Crystal record: Hf2TiSnTe8 (P2/m)

This crystal was built from Hf2TiSnS8 (P2/m; itself made from SnS2 by substitution) by replacing S by Te.

We optimised the atoms and lattice with plane-wave r2SCAN+D3(BJ) in VASP, keeping the symmetry. We then ran SOGGA (VASP) on the result. For comparison we relaxed it with rev-vdW-DF2 (VASP).

Computing times, on virtual CPUs of a shared Intel Xeon server
Method | k-points | One run
r2SCAN+D3(BJ) (VASP) | 4×8×4 | not given
r2SCAN+D3(BJ) (GPAW) | 4×8×4 | 8.1 min on 8 CPUs
rev-vdW-DF2 (VASP) | 4×8×4 | not given
SOGGA (VASP) | 4×8×4 | not given
r2SCAN+rVV10 (VASP) | 4×8×4 | not given
HSE06+D3(BJ) (VASP) | 2×5×2 | not given
HSEsol (VASP) | 2×5×2 | not given
One run is the wall time to compute the 12-atom cell from scratch, at fixed geometry with those k-points, plus any analysis of its bands, orbitals and charges, which differs between methods.

SOGGA is a GGA for solids, which keeps the gradient expansion to second order. The density of states is a broadened average over interpolated bands, and can be 20% or more from the value at the Fermi level itself.

The crystal is monoclinic (P2/m). Its primitive cell in fractional coordinates:
a, b, c = 9.648, 3.924, 9.717 Å; α, β, γ = 90°, 92°, 90°
Te 0.5347 0.5 0.7157
Te 0.4653 0.5 0.2843
Te 0.7755 0 0.4711
Te 0.7006 0 0.0555
Te 0.0393 0.5 0.1911
Te 0.9607 0.5 0.8089
Te 0.2994 0 0.9445
Te 0.2245 0 0.5289
Ti 0.5 0.5 0
Sn 0 0.5 0.5
Hf 0.749 0 0.7682
Hf 0.251 0 0.2318

Property | Method and value
Formation energy (eV/atom) | r2SCAN+D3(BJ) gives −0.712, rev-vdW-DF2 gives −0.595
Volume per atom (Å³) | r2SCAN+D3(BJ) gives 30.64, rev-vdW-DF2 gives 30.10
Density of states within 0.4 eV of E_F (states/eV per atom) | r2SCAN+D3(BJ) gives 0.33, rev-vdW-DF2 gives 0.44, SOGGA gives 0.41

It has no band gap in r2SCAN+D3(BJ).